Computed properties of Ca3SnTe4 (I-42m)

This crystal was derived from Zn3GeTe4 (I-42m) by replacing Ge by Sn, then replacing Zn by Ca.

The geometry is from r2SCAN (our DFT code, 500 eV cutoff) under symmetry constraints. Values from the hybrid HSE06 (our DFT code) and PBEsol (our DFT code) follow a separate relaxation.

Computing times, on virtual CPUs of a shared AMD EPYC server
Method | k-points | One run
r2SCAN (our DFT code) | 8×8×8 | 4.5 min on 1 CPU
PBEsol (our DFT code) | 8×8×8 | 1.9 min on 1 CPU
mBEEF (VASP) | 8×8×8 | not given
r2SCAN+SOC (our DFT code) | 8×8×8 | 3.7 min on 4 CPUs
B1WC (VASP) | 3×3×3 | not given
HSE06 (our DFT code) | 8×8×8 | 82 s on 16 CPUs
One run is the wall time to compute the 8-atom cell from scratch, at fixed geometry with those k-points, plus any analysis of its bands, orbitals and charges, which differs between methods. Semilocal runs correct the energies, forces and stresses of B1WC (VASP) for a coarse k-mesh, and a single run's time leaves them out.

Spin-orbit coupling is left out of the properties listed below, though the crystal holds Te.

data_Ca3SnTe4
_symmetry_space_group_name_H-M 'I-42m'
_symmetry_Int_Tables_number 121
_cell_length_a 7.089
_cell_length_b 7.089
_cell_length_c 14.222
_cell_angle_alpha 90
_cell_angle_beta 90
_cell_angle_gamma 90
loop_
_atom_site_label
_atom_site_fract_x
_atom_site_fract_y
_atom_site_fract_z
Ca1 0 0 0
Ca2 0 0.5 0.25
Sn1 0 0 0.5
Te1 0.2519 0.2519 0.3742

Ca has 4 Te at 3.06 to 3.07 Å; Sn has 4 Te at 3.10 Å.

At 0 K, r2SCAN finds no imaginary vibration at the zone centre, though the machine-learned potential PET-OMAD-S finds a vibration that is very soft or unstable.

Property | Method and value
Band gap (eV) | r2SCAN gives 1.42, HSE06 gives 1.73, PBEsol gives 1.14
Formation energy (eV/atom) | r2SCAN gives −1.217, HSE06 gives −1.180, PBEsol gives −0.990
Volume per atom (Å³) | r2SCAN gives 44.67, HSE06 gives 44.94, PBEsol gives 43.27
Bulk modulus (GPa) | PBEsol gives 27
Harmonic-mean electron mass (m_e) | r2SCAN gives 0.722, HSE06 gives 0.710
Harmonic-mean hole mass (m_e) | r2SCAN gives 1.03, HSE06 gives 0.99

In r2SCAN the gap is indirect; the valence edge is mainly Te p and Sn s; the conduction edge is mainly Sn p and Ca d.